Crystal record: Cu3Sn4 (C2/m)

Cu3Sn4 was built from Au3Sn4 (C2/m) by replacing Au by Cu.

Structure relaxed by PBEsol in our DFT code. Relaxed separately: the hybrid HSE06 (our DFT code), the machine-learned potential SevenNet-l3i5 and r2SCAN (our DFT code).

Computing times, on virtual CPUs of a shared AMD EPYC server
Method | k-points | One run
PBEsol (our DFT code) | 9×9×4 | 40 s on 1 CPU
r2SCAN (our DFT code) | 9×9×4 | 55 s on 1 CPU
mTASK (VASP) | 9×9×4 | not given
HSE06 (our DFT code) | 7×7×3 | 54 s on 4 CPUs
SevenNet-l3i5 | n/a | under 1 s on 1 CPU
One run is the wall time to compute the 7-atom cell from scratch, at fixed geometry with those k-points, plus any analysis of its bands, orbitals and charges, which differs between methods.

The relaxed crystal lies within 0.1 Å of the higher symmetry R-3m. In a test of crystals so near a higher symmetry, about one in twenty had stopped over 1 meV per atom short of its minimum. HSE06 tends to make a metal's bands too wide and its moments too large, so a GGA is often nearer to measurement. The density of states is a broadened average over interpolated bands, and can be 20% or more from the value at the Fermi level itself.

Monoclinic, C2/m (No. 12), with a = 7.364 Å, b = 4.291 Å, c = 9.061 Å, β = 105.6°
Sn 4i (0.203, 0, 0.606), 4i (0.379, 0, 0.135)
Cu 2a (0, 0, 0), 4i (0.095, 0, 0.284)

Formation energy (eV/atom): PBEsol gives −0.033, HSE06 gives 0.023, SevenNet-l3i5 gives 0.018, r2SCAN gives 0.055
Volume per atom (Å³): PBEsol gives 19.69, HSE06 gives 20.36, SevenNet-l3i5 gives 20.85, r2SCAN gives 20.03
Bulk modulus (GPa): PBEsol gives 83, HSE06 gives 73, SevenNet-l3i5 gives 68, r2SCAN gives 81
Density of states at E_F (states/eV per atom): PBEsol gives 0.39, HSE06 gives 0.33, r2SCAN gives 0.36
Shear modulus (GPa): PBEsol gives 27, HSE06 gives 28, SevenNet-l3i5 gives 17, r2SCAN gives 28
Debye temperature from elasticity (K): PBEsol gives 227, HSE06 gives 234, SevenNet-l3i5 gives 184, r2SCAN gives 230
Highest phonon at Γ (cm⁻¹): PBEsol gives 209, HSE06 gives 195, SevenNet-l3i5 gives 178, r2SCAN gives 202

It has no band gap in PBEsol. It has none in HSE06 either.

At 0 K, PBEsol finds no imaginary vibration at the zone centre.